Relaxed structures: HfZrO4

In HfZrO4, one Zr atom in 4 was replaced by Cu or Y. All runs used one cell of 24 atoms, in which the atoms and the lattice relaxed.

Cu substituting for Zr in HfZrO4 (I41/a), 1 in 4, spin-polarized, relaxed in r2SCAN (VASP):
24
Lattice="-2.5685 2.5785 5.1881 2.5685 -2.5785 5.1881 4.9372 4.9567 0" pbc="T T T"
Hf 4.937 4.954 0.036
O 3.711 3.716 1.516
O 1.242 1.221 1.732
Hf 4.987 2.428 2.618
Hf -0.05 2.528 2.74
O 1.404 -1.116 3.534
O 3.633 1.015 3.534
O 1.271 3.897 3.639
O 3.567 6.116 3.639
O 3.881 3.49 4.146
O 1.006 1.512 4.319
Zr 5.012 -0.095 5.166
Zr 0.025 -0.005 5.166
Hf 2.468 2.481 5.224
O 1.374 -1.221 6.196
O 3.663 1.121 6.196
O 1.198 3.778 6.211
O 3.64 6.235 6.211
O 3.694 3.719 6.704
O 1.227 1.257 6.92
Cu -0.05 2.528 7.404
Zr 4.987 2.428 7.634
O 3.525 3.945 9.334
O 1.463 0.966 9.507

Cu substituting for Zr in HfZrO4 (I41/a), 1 in 4, spin-polarized, relaxed in PBEsol (VASP):
24
Lattice="-2.5608 2.5673 5.1483 2.5608 -2.5673 5.1483 4.9329 4.9457 0" pbc="T T T"
Hf -0.004 0.008 0.014
O 3.71 3.71 1.487
O 1.237 1.219 1.692
Hf 4.98 2.426 2.604
Hf -0.047 2.52 2.711
O 1.415 -1.139 3.538
O 3.613 1.044 3.538
O 1.291 3.868 3.635
O 3.548 6.118 3.635
O 3.874 3.509 4.096
O 1.001 1.491 4.263
Zr 4.999 -0.088 5.134
Zr 0.028 -0.007 5.134
Hf 2.47 2.464 5.162
O 1.366 -1.216 6.173
O 3.661 1.122 6.173
O -1.284 1.286 6.182
O 1.19 3.754 6.182
O 3.689 3.708 6.635
O 1.23 1.254 6.84
Cu -0.047 2.52 7.341
Zr 4.98 2.426 7.583
O 3.525 3.91 9.244
O 1.465 0.981 9.412

Y substituting for Zr in HfZrO4 (I41/a), 1 in 4, spin-polarized, relaxed in r2SCAN (VASP):
24
Lattice="-2.5312 2.5374 5.2129 2.5312 -2.5374 5.2129 5.1774 5.1898 0" pbc="T T T"
O 1.209 1.475 1.399
O 3.805 3.724 1.716
Hf 0.029 2.566 2.646
Zr 2.617 5.161 2.64
Hf 5.149 2.624 2.697
O -1.251 1.308 3.604
O 1.309 3.825 3.604
O 3.93 1.386 3.722
O 6.368 3.862 3.722
O 1.253 1.303 4.093
O 3.786 3.949 4.302
Hf 2.517 2.521 5.131
Zr 0.027 -0.026 5.247
Zr 5.093 0.083 5.247
O -1.298 1.336 6.207
O 3.933 1.544 6.238
O 6.364 3.704 6.238
O 1.356 3.796 6.207
O 1.38 1.12 6.612
O 3.961 4.06 6.929
Y 0.029 2.566 7.742
O 1.335 1.292 9.306
O 3.98 3.836 9.515
Hf 0.072 0.074 10.344

Y substituting for Zr in HfZrO4 (I41/a), 1 in 4, spin-polarized, relaxed in PBEsol (VASP) (doubtful):
24
Lattice="-2.5443 2.5458 5.1522 2.5443 -2.5458 5.1522 5.1197 5.1225 0" pbc="T T T"
O 1.192 1.395 1.405
O 3.826 3.77 1.618
Hf 0.008 2.554 2.585
Hf 5.112 2.569 2.595
Zr 2.568 5.115 2.607
O -1.239 1.301 3.591
O 1.254 3.806 3.591
O 3.912 1.366 3.697
O 6.312 3.772 3.697
O 1.266 1.299 4.063
O 3.741 3.912 4.191
Hf 2.531 2.513 5.125
Zr 0.018 -0.005 5.162
Zr 5.086 0.02 5.162
O 3.901 1.412 6.196
O 6.323 3.726 6.196
O 1.319 3.815 6.161
O 3.817 6.414 6.161
O 1.368 1.167 6.557
O 3.854 3.914 6.77
Y 0.008 2.554 7.686
O 1.294 1.262 9.215
O 3.939 3.772 9.343
Hf 0.029 0.048 10.277
